Trigonal La2Au2GeSn from first principles

The starting structure is that of LaAuSn (P6_3mc), with half of the Sn replaced by Ge in one ordered arrangement.

How was it computed?
We optimised the atoms and lattice with plane-wave PBE in VASP, keeping the symmetry. For comparison we relaxed it with the machine-learned potential PET-MAD-S 1.6.

Computing times, on virtual CPUs of a shared server
Method | k-points | One run
PBE (VASP) | 9×9×5 | 2.6 min on 2 CPUs
rSCAN (VASP) | 9×9×5 | 2.2 min on 4 CPUs
PET-MAD-S 1.6 | n/a | under 1 s on 1 CPU
One run is the wall time to compute the 6-atom cell from scratch, at fixed geometry with those k-points, plus any analysis of its bands, orbitals and charges, which differs between methods.

The density of states is a broadened average over interpolated bands, and can be 20% or more from the value at the Fermi level itself. The orbitals' densities at the program's own Fermi level add up to more than the PBE density of states. Two such values in three are over 10% too low, and some by half.

Where are the atoms?
{"space_group": "P3m1 (No. 156)", "abc_angstrom": [4.681, 4.681, 8.016], "angles": [90, 90, 120], "sites": [["Ge", "1a", 0, 0, 0.9189], ["Sn", "1c", 0.6667, 0.3333, 0.4239], ["La", "1b", 0.3333, 0.6667, 0.1942], ["La", "1b", 0.3333, 0.6667, 0.7101], ["Au", "1c", 0.6667, 0.3333, 0.9766], ["Au", "1a", 0, 0, 0.4899]]}

What does the calculation predict?
Property | Method and value
Formation energy (eV/atom) | PBE gives −0.865, PET-MAD-S 1.6 gives −0.927
Volume per atom (Å³) | PBE gives 25.36, PET-MAD-S 1.6 gives 25.39
Bulk modulus (GPa) | PET-MAD-S 1.6 gives 67
Density of states at E_F (states/eV per atom) | PBE gives 0.16

It has no band gap in PBE. PBE in the program GPAW has no result, as it didn't converge within the allowed steps. PBEsol in the program GPAW has no result, as it didn't converge within the allowed steps.

What is known of its stability?
At 0 K, PET-MAD-S 1.6 finds no imaginary vibration in a supercell of 48 atoms.